Relaxed structures: PrCo2B2

Films of PrCo2B2 with (101) faces were cut to different thicknesses. Each has the bulk's composition, and bare surfaces. The in-plane lattice was held at the bulk's, and all atoms relaxed.

PrCo2B2 (I4/mmm), spin-polarized, relaxed in PBEsol:
{"group": "I4/mmm", "cell": {"a": 3.528, "c": 9.552}, "sites": [["B", "4e", 0, 0, 0.3449], ["Co", "4d", 0, 0.5, 0.25], ["Pr", "2a", 0, 0, 0]]}

The (101) surface of PrCo2B2 (I4/mmm), 6.6 Å film, spin-polarized, relaxed in PBEsol:
10
Lattice="3.5277 0 0 -1.7638 5.0914 0 0 0 18.592" pbc="T T F"
B 1.764 1.019 6.806
Co 0 1.607 7.175
Pr 1.764 3.823 7.401
Co 1.764 1.143 8.73
B 0 2.307 9.052
B 0 4.21 9.54
Co 0 0.282 9.862
Pr 1.764 2.694 11.191
Co 0 4.91 11.417
B 0 0.407 11.786

The (101) surface of PrCo2B2 (I4/mmm), 9.9 Å film, spin-polarized, relaxed in PBEsol:
15
Lattice="3.5277 0 0 -1.7638 5.0914 0 0 0 21.9012" pbc="T T F"
B 1.764 1.042 6.605
Co 0 1.614 6.931
Pr 1.764 3.899 7.497
Co 1.764 1.076 8.54
B 0 1.933 8.843
B 0 4.633 9.793
Co 0 0.404 10.129
Pr 1.764 2.647 10.951
Co 0 4.891 11.772
B 0 0.662 12.108
B 0 3.361 13.058
Co 1.764 4.218 13.361
Pr 1.764 1.395 14.405
Co 0 3.681 14.97
B 1.764 4.253 15.297

The (101) surface of PrCo2B2 (I4/mmm), 13.2 Å film, spin-polarized, relaxed in PBEsol:
20
Lattice="3.5277 0 0 -1.7638 5.0914 0 0 0 25.2105" pbc="T T F"
B 1.764 1.051 6.611
Co 0 1.622 6.94
Pr 1.764 3.896 7.486
Co 1.764 1.081 8.545
B 0 1.944 8.854
B 0 4.62 9.775
Co 0 0.393 10.12
Pr 1.764 2.659 10.973
Co 0 4.874 11.767
B 0 0.627 12.074
B 0 3.446 13.136
Co 1.764 4.29 13.443
Pr 1.764 1.414 14.237
Co 0 3.68 15.091
B 1.764 4.544 15.436
B 0 2.129 16.356
Co 1.764 2.991 16.666
Pr 1.764 0.176 17.725
Co 0 2.451 18.27
B 1.764 3.021 18.599
